Relaxed structures from a DFT study of InGaZnO4 (R3m) with Sb on 6.25% of the In sites (7.7×10²⁰ cm⁻³); crystal with Ga and Zn in separate layers, periodic array of neutral dopants, at the undoped r2SCAN lattice

They can include metastable forms, forms that only their symmetry keeps from distorting, and reference structures, such as a clean host or a free molecule. Many lattices were held, and may come from another functional.

A doped cell (16 Ga, 15 In, 64 O, 1 Sb and 16 Zn atoms), relaxed in r2SCAN on the undoped crystal's lattice:
112
Lattice="-6.6213 3.8228 8.5883 6.6213 3.8228 8.5883 0 7.6456 -8.5883" pbc="T T T"
O -0.009 7.64 -6.05
O 0.011 3.825 -4.112
O -1.699 6.715 -4.078
O 1.659 6.68 -4.112
O -3.311 9.507 -4.078
O 0.016 9.567 -4.12
O 3.311 9.564 -4.121
In 0.034 7.653 -3.044
O -0.004 5.737 -1.99
O 1.682 8.607 -1.985
O -1.501 8.69 -1.939
Zn 1.65 2.864 -0.007
Zn 0.001 5.734 -0.019
Zn 3.311 5.74 -0.007
Zn -1.635 8.613 0.021
Zn 1.658 8.605 -0.02
O 1.653 4.78 0.543
O -3.311 7.646 0.533
O -0.008 1.907 0.559
O -1.64 4.766 0.563
O 0.019 7.638 0.563
O 3.311 7.655 0.559
O -4.969 10.532 0.563
O -1.652 10.532 0.563
O 1.653 10.511 0.554
O 4.968 10.511 0.554
Ga 0 1.911 2.524
O -1.664 2.862 2.538
O 1.657 2.868 2.487
Ga -1.652 4.776 2.524
Ga 1.657 4.777 2.517
O -3.311 5.735 2.488
O 0.002 5.733 2.519
O 3.311 5.733 2.487
Ga -3.311 7.646 2.519
Ga 0.004 7.644 2.524
Ga 3.311 7.646 2.524
O -4.965 8.601 2.488
O -1.656 8.601 2.488
O 1.655 8.612 2.538
O 4.966 8.612 2.538
Ga -4.967 10.517 2.524
Ga -1.655 10.517 2.524
Ga 1.659 10.515 2.522
Ga 4.962 10.515 2.522
O -3.311 11.471 2.519
O 0.009 11.463 2.538
O 3.311 11.468 2.497
O -4.959 4.787 4.476
O -1.662 4.787 4.476
O 1.661 4.775 4.467
O 4.96 4.775 4.467
O -3.311 7.646 4.473
O -0.011 7.647 4.476
O 3.311 7.627 4.469
O -1.659 10.502 4.476
O 1.699 10.538 4.511
O -0.016 13.389 4.469
In -1.632 2.893 5.544
In 1.663 2.871 5.547
In 0.001 5.733 5.537
In 3.311 5.725 5.547
In 1.645 8.568 5.544
In 4.976 8.568 5.544
In -3.311 11.47 5.537
In -0.034 11.476 5.544
In -3.311 5.74 5.559
In -4.961 8.598 5.559
In -1.66 8.598 5.559
Sb 3.311 11.468 5.689
O -3.311 3.818 6.598
O 0.018 3.843 6.604
O 3.311 3.823 6.612
O -4.968 6.688 6.608
O -1.653 6.688 6.608
O 1.647 6.664 6.604
O 4.975 6.664 6.604
O 3.311 9.379 6.65
O -3.311 9.56 6.608
O 0.004 9.559 6.598
O -1.682 12.429 6.604
O 1.501 12.513 6.65
Zn -3.311 3.824 8.57
Zn 0.004 3.824 8.568
Zn 3.311 3.823 8.578
Zn -1.65 6.687 8.581
Zn 1.657 6.686 8.568
Zn 4.964 6.686 8.568
Zn 3.311 9.533 8.609
Zn -0.001 9.556 8.57
Zn -1.658 12.427 8.568
Zn 1.635 12.436 8.609
O -3.311 5.732 9.131
O 0.008 5.729 9.147
O 3.311 5.737 9.142
O -1.653 8.603 9.131
O 1.64 8.589 9.151
O -0.019 11.461 9.151
Ga -3.311 5.736 11.106
Ga 0 5.734 11.112
Ga 3.311 5.73 11.11
O -1.657 6.691 11.075
O 1.664 6.685 11.126
Ga -1.657 8.6 11.106
Ga 1.652 8.599 11.112
O -0.002 9.556 11.107
Ga -0.004 11.467 11.112
In -1.663 6.694 14.135
In 1.632 6.716 14.132
In -0.001 9.556 14.126
O -0.018 7.666 15.192
Zn -0.004 7.646 17.156
